Relaxed structures: HfZrMoTiO8

A uniaxial stress strained HfZrMoTiO8 along [010]. Positive strain is tensile. Indices refer to the conventional cell of the ordered crystal (P222). On the tetragonal axes of the simpler crystal in which Mo and Zr aren't told apart, [010] is of the type <100>. The atoms and the rest of the lattice relaxed, so that the only stress is the imposed one.

HfZrMoTiO8 (P222), spin-polarized, relaxed in HSE06:
{"group": "P222", "cell": {"a": 4.921, "b": 5.059, "c": 5.066}, "sites": [["Hf", "1g", 0, 0.5, 0.5], ["Mo", "1e", 0.5, 0.5, 0], ["O", "4u", 0.2311, 0.2972, 0.2025], ["O", "4u", 0.2622, 0.2041, 0.7014], ["Ti", "1f", 0.5, 0, 0.5], ["Zr", "1a", 0, 0, 0]]}

HfZrMoTiO8 (P222), spin-polarized, relaxed in PBEsol:
{"group": "P222", "cell": {"a": 4.913, "b": 5.053, "c": 5.056}, "sites": [["Hf", "1g", 0, 0.5, 0.5], ["Mo", "1e", 0.5, 0.5, 0], ["O", "4u", 0.2335, 0.2972, 0.2037], ["O", "4u", 0.2593, 0.2054, 0.7029], ["Ti", "1f", 0.5, 0, 0.5], ["Zr", "1a", 0, 0, 0]]}

HfZrMoTiO8 (P222), spin-polarized, relaxed in r2SCAN:
{"group": "P222", "cell": {"a": 4.933, "b": 5.076, "c": 5.081}, "sites": [["Hf", "1g", 0, 0.5, 0.5], ["Mo", "1e", 0.5, 0.5, 0], ["O", "4u", 0.2318, 0.2978, 0.2032], ["O", "4u", 0.26, 0.2041, 0.701], ["Ti", "1f", 0.5, 0, 0.5], ["Zr", "1a", 0, 0, 0]]}

HfZrMoTiO8 (P222), spin-polarized, relaxed in r2SCAN+D3(BJ):
{"group": "P222", "cell": {"a": 4.923, "b": 5.061, "c": 5.065}, "sites": [["Hf", "1g", 0, 0.5, 0.5], ["Mo", "1e", 0.5, 0.5, 0], ["O", "4u", 0.2319, 0.297, 0.204], ["O", "4u", 0.2606, 0.205, 0.7019], ["Ti", "1f", 0.5, 0, 0.5], ["Zr", "1a", 0, 0, 0]]}

HfZrMoTiO8 (P222), -0.8% uniaxial strain along [010], spin-polarized, relaxed in HSE06:
{"group": "P222", "cell": {"a": 4.928, "b": 5.018, "c": 5.079}, "sites": [["Hf", "1g", 0, 0.5, 0.5], ["Mo", "1e", 0.5, 0.5, 0], ["O", "4u", 0.2311, 0.2954, 0.2015], ["O", "4u", 0.2629, 0.2065, 0.7002], ["Ti", "1f", 0.5, 0, 0.5], ["Zr", "1a", 0, 0, 0]]}

HfZrMoTiO8 (P222), -0.8% uniaxial strain along [010], spin-polarized, relaxed in PBEsol:
{"group": "P222", "cell": {"a": 4.921, "b": 5.013, "c": 5.07}, "sites": [["Hf", "1g", 0, 0.5, 0.5], ["Mo", "1e", 0.5, 0.5, 0], ["O", "4u", 0.2337, 0.2954, 0.2028], ["O", "4u", 0.2596, 0.2076, 0.7016], ["Ti", "1f", 0.5, 0, 0.5], ["Zr", "1a", 0, 0, 0]]}

HfZrMoTiO8 (P222), -0.8% uniaxial strain along [010], spin-polarized, relaxed in r2SCAN:
{"group": "P222", "cell": {"a": 4.94, "b": 5.035, "c": 5.096}, "sites": [["Hf", "1g", 0, 0.5, 0.5], ["Mo", "1e", 0.5, 0.5, 0], ["O", "4u", 0.2319, 0.296, 0.2019], ["O", "4u", 0.2603, 0.2065, 0.6994], ["Ti", "1f", 0.5, 0, 0.5], ["Zr", "1a", 0, 0, 0]]}

HfZrMoTiO8 (P222), -0.8% uniaxial strain along [010], spin-polarized, relaxed in r2SCAN+D3(BJ):
{"group": "P222", "cell": {"a": 4.931, "b": 5.02, "c": 5.078}, "sites": [["Hf", "1g", 0, 0.5, 0.5], ["Mo", "1e", 0.5, 0.5, 0], ["O", "4u", 0.2319, 0.2951, 0.2031], ["O", "4u", 0.2612, 0.2074, 0.7008], ["Ti", "1f", 0.5, 0, 0.5], ["Zr", "1a", 0, 0, 0]]}

HfZrMoTiO8 (P222), +0.8% uniaxial strain along [010], spin-polarized, relaxed in HSE06:
{"group": "P222", "cell": {"a": 4.914, "b": 5.054, "c": 5.099}, "sites": [["Hf", "1g", 0, 0.5, 0.5], ["Mo", "1f", 0.5, 0, 0.5], ["O", "4u", 0.2311, 0.2036, 0.7007], ["O", "4u", 0.2616, 0.2972, 0.2015], ["Ti", "1e", 0.5, 0.5, 0], ["Zr", "1a", 0, 0, 0]]}

HfZrMoTiO8 (P222), +0.8% uniaxial strain along [010], spin-polarized, relaxed in PBEsol:
{"group": "P222", "cell": {"a": 4.905, "b": 5.044, "c": 5.094}, "sites": [["Hf", "1g", 0, 0.5, 0.5], ["Mo", "1f", 0.5, 0, 0.5], ["O", "4u", 0.2334, 0.2045, 0.7009], ["O", "4u", 0.2587, 0.296, 0.203], ["Ti", "1e", 0.5, 0.5, 0], ["Zr", "1a", 0, 0, 0]]}

HfZrMoTiO8 (P222), +0.8% uniaxial strain along [010], spin-polarized, relaxed in r2SCAN:
{"group": "P222", "cell": {"a": 4.927, "b": 5.067, "c": 5.117}, "sites": [["Hf", "1g", 0, 0.5, 0.5], ["Mo", "1f", 0.5, 0, 0.5], ["O", "4u", 0.2317, 0.2044, 0.6999], ["O", "4u", 0.2596, 0.2973, 0.2013], ["Ti", "1e", 0.5, 0.5, 0], ["Zr", "1a", 0, 0, 0]]}

HfZrMoTiO8 (P222), +0.8% uniaxial strain along [010], spin-polarized, relaxed in r2SCAN+D3(BJ):
{"group": "P222", "cell": {"a": 4.917, "b": 5.052, "c": 5.101}, "sites": [["Hf", "1g", 0, 0.5, 0.5], ["Mo", "1f", 0.5, 0, 0.5], ["O", "4u", 0.2319, 0.2051, 0.7008], ["O", "4u", 0.26, 0.2965, 0.2022], ["Ti", "1e", 0.5, 0.5, 0], ["Zr", "1a", 0, 0, 0]]}

HfZrMoTiO8 (P222), +1.6% uniaxial strain along [010], spin-polarized, relaxed in HSE06:
{"group": "P222", "cell": {"a": 4.908, "b": 5.042, "c": 5.14}, "sites": [["Hf", "1g", 0, 0.5, 0.5], ["Mo", "1f", 0.5, 0, 0.5], ["O", "4u", 0.2313, 0.2048, 0.6985], ["O", "4u", 0.2609, 0.2958, 0.1987], ["Ti", "1e", 0.5, 0.5, 0], ["Zr", "1a", 0, 0, 0]]}

HfZrMoTiO8 (P222), +1.6% uniaxial strain along [010], spin-polarized, relaxed in PBEsol:
{"group": "P222", "cell": {"a": 4.899, "b": 5.032, "c": 5.134}, "sites": [["Hf", "1g", 0, 0.5, 0.5], ["Mo", "1f", 0.5, 0, 0.5], ["O", "4u", 0.2335, 0.2054, 0.6988], ["O", "4u", 0.2581, 0.2949, 0.2005], ["Ti", "1e", 0.5, 0.5, 0], ["Zr", "1a", 0, 0, 0]]}

HfZrMoTiO8 (P222), +1.6% uniaxial strain along [010], spin-polarized, relaxed in r2SCAN:
{"group": "P222", "cell": {"a": 4.921, "b": 5.053, "c": 5.157}, "sites": [["Hf", "1g", 0, 0.5, 0.5], ["Mo", "1f", 0.5, 0, 0.5], ["O", "4u", 0.2318, 0.2057, 0.6977], ["O", "4u", 0.2592, 0.2956, 0.1986], ["Ti", "1e", 0.5, 0.5, 0], ["Zr", "1a", 0, 0, 0]]}

HfZrMoTiO8 (P222), +1.6% uniaxial strain along [010], spin-polarized, relaxed in r2SCAN+D3(BJ):
{"group": "P222", "cell": {"a": 4.91, "b": 5.039, "c": 5.142}, "sites": [["Hf", "1g", 0, 0.5, 0.5], ["Mo", "1f", 0.5, 0, 0.5], ["O", "4u", 0.232, 0.2063, 0.6986], ["O", "4u", 0.2595, 0.2951, 0.1995], ["Ti", "1e", 0.5, 0.5, 0], ["Zr", "1a", 0, 0, 0]]}

HfZrMoTiO8 (P222), +1.6% uniaxial strain along [010], other dimensions held, spin-polarized, relaxed in HSE06:
{"group": "P222", "cell": {"a": 4.921, "b": 5.066, "c": 5.14}, "sites": [["Hf", "1g", 0, 0.5, 0.5], ["Mo", "1f", 0.5, 0, 0.5], ["O", "4u", 0.231, 0.2034, 0.6984], ["O", "4u", 0.2606, 0.2974, 0.1988], ["Ti", "1e", 0.5, 0.5, 0], ["Zr", "1a", 0, 0, 0]]}

HfZrMoTiO8 (P222), +1.6% uniaxial strain along [010], other dimensions held, spin-polarized, relaxed in PBEsol:
{"group": "P222", "cell": {"a": 4.913, "b": 5.057, "c": 5.134}, "sites": [["Hf", "1g", 0, 0.5, 0.5], ["Mo", "1f", 0.5, 0, 0.5], ["O", "4u", 0.2333, 0.2042, 0.6987], ["O", "4u", 0.2577, 0.2963, 0.2004], ["Ti", "1e", 0.5, 0.5, 0], ["Zr", "1a", 0, 0, 0]]}

HfZrMoTiO8 (P222), +1.6% uniaxial strain along [010], other dimensions held, spin-polarized, relaxed in r2SCAN:
{"group": "P222", "cell": {"a": 4.933, "b": 5.081, "c": 5.157}, "sites": [["Hf", "1g", 0, 0.5, 0.5], ["Mo", "1f", 0.5, 0, 0.5], ["O", "4u", 0.2315, 0.2043, 0.6977], ["O", "4u", 0.2588, 0.2973, 0.1988], ["Ti", "1e", 0.5, 0.5, 0], ["Zr", "1a", 0, 0, 0]]}

HfZrMoTiO8 (P222), +1.6% uniaxial strain along [010], other dimensions held, spin-polarized, relaxed in r2SCAN+D3(BJ):
{"group": "P222", "cell": {"a": 4.923, "b": 5.065, "c": 5.142}, "sites": [["Hf", "1g", 0, 0.5, 0.5], ["Mo", "1f", 0.5, 0, 0.5], ["O", "4u", 0.2317, 0.2049, 0.6986], ["O", "4u", 0.2592, 0.2967, 0.1998], ["Ti", "1e", 0.5, 0.5, 0], ["Zr", "1a", 0, 0, 0]]}
